Tetragonal TiTa2Ru4Al from first principles

The starting structure is that of RuAl (Pm-3m), with 1/2 of the Al replaced by Ta and 1/4 of the Al replaced by Ti in one ordered arrangement.

Method
The geometry is from r2SCAN (our DFT code, 500 eV cutoff) under symmetry constraints. Single-point runs followed with the hybrid HSE06 (our DFT code). Values from PBEsol (our DFT code) and the machine-learned potential PET-MAD-S 1.6 follow a separate relaxation.

Computing times, on virtual CPUs of a shared Intel Xeon server
Method | k-points | One run
r2SCAN (our DFT code) | 12×12×3 | 83 s on 1 CPU
r2SCAN (VASP) | 12×12×3 | not given
PBEsol (our DFT code) | 12×12×3 | 32 s on 1 CPU
r2SCAN+SOC (our DFT code) | 12×12×3 | 1.9 min on 2 CPUs
HSE06 (our DFT code) | 11×11×3 | 74 s on 6 CPUs
HSEsol (our DFT code) | 11×11×3 | 63 s on 6 CPUs
PET-MAD-S 1.6 | n/a | under 1 s on 1 CPU
One run is the wall time to compute the 8-atom cell from scratch, at fixed geometry with those k-points, plus any analysis of its bands, orbitals and charges, which differs between methods.

HSE06 tends to make a metal's bands too wide and its moments too large, so a GGA is often nearer to measurement. The density of states is a broadened average over interpolated bands, and can be 20% or more from the value at the Fermi level itself.

Properties
Property | Method and value
Formation energy (eV/atom) | r2SCAN gives −0.684, PBEsol gives −0.597, PET-MAD-S 1.6 gives −0.679
Volume per atom (Å³) | r2SCAN gives 14.78, PBEsol gives 14.57, PET-MAD-S 1.6 gives 14.97
Bulk modulus (GPa) | PBEsol gives 247, PET-MAD-S 1.6 gives 182
Density of states at E_F (states/eV per atom) | r2SCAN gives 0.51, HSE06 gives 0.31, PBEsol gives 0.53
Shear modulus (GPa) | PBEsol gives 108, PET-MAD-S 1.6 gives 98
Debye temperature from elasticity (K) | PBEsol gives 410, PET-MAD-S 1.6 gives 390
Highest phonon at Γ (cm⁻¹) | PBEsol gives 354, PET-MAD-S 1.6 gives 349

It has no band gap in r2SCAN, and the states at the Fermi level are mainly Ru d and Ta d. It has none in HSE06 or HSEsol either.

Stability
At 0 K, PBEsol finds no imaginary vibration at the zone centre.

Structure
The crystal is tetragonal (P4/mmm). Its primitive cell in extended XYZ format, in Å:
8
Lattice="3.1018 0 0 0 3.1018 0 0 0 12.2893" pbc="T T T"
Al 0 0 6.145
Ti 0 0 0
Ru 1.551 1.551 1.519
Ru 1.551 1.551 4.653
Ru 1.551 1.551 7.636
Ru 1.551 1.551 10.77
Ta 0 0 3.116
Ta 0 0 9.173